Crystal record: HfZrGa (Ima2)

This crystal was derived from HfZrAl (Ima2; itself made from Zr2Al by substitution) by replacing Al by Ga.

Method
LDA: plane-wave DFT (GPAW), gave the structure
PET-OMAD-S: machine-learned potential, relaxed for itself

Computing times, on virtual CPUs of a shared server
Method | k-points | One run
LDA (GPAW) | 9×9×9 | 6.7 min on 2 CPUs
PET-OMAD-S | n/a | under 1 s on 1 CPU
One run is the wall time to compute the 6-atom cell from scratch, at fixed geometry with those k-points, plus any analysis of its bands, orbitals and charges, which differs between methods.

The density of states is a broadened average over interpolated bands, and can be 20% or more from the value at the Fermi level itself.

Structure
The crystal is orthorhombic, Ima2 (No. 46), with a = 5.283 Å, b = 6.549 Å, c = 6.555 Å. Its sites are Ga 4a (0, 0, 0.750); Zr 4b (1/4, 0.154, 0.403); Hf 4b (3/4, 0.152, 0.097).

Properties
Property | Method and value
Formation energy (eV/atom) | LDA gives −0.467, PET-OMAD-S gives −0.474
Volume per atom (Å³) | LDA gives 18.90, PET-OMAD-S gives 19.43
Bulk modulus (GPa) | PET-OMAD-S gives 106
Density of states at E_F (states/eV per atom) | LDA gives 0.90

It has no band gap in LDA, and the states at the Fermi level are mainly Hf d and Zr d.

Stability
At 0 K, PET-OMAD-S finds no imaginary vibration in a supercell of 48 atoms.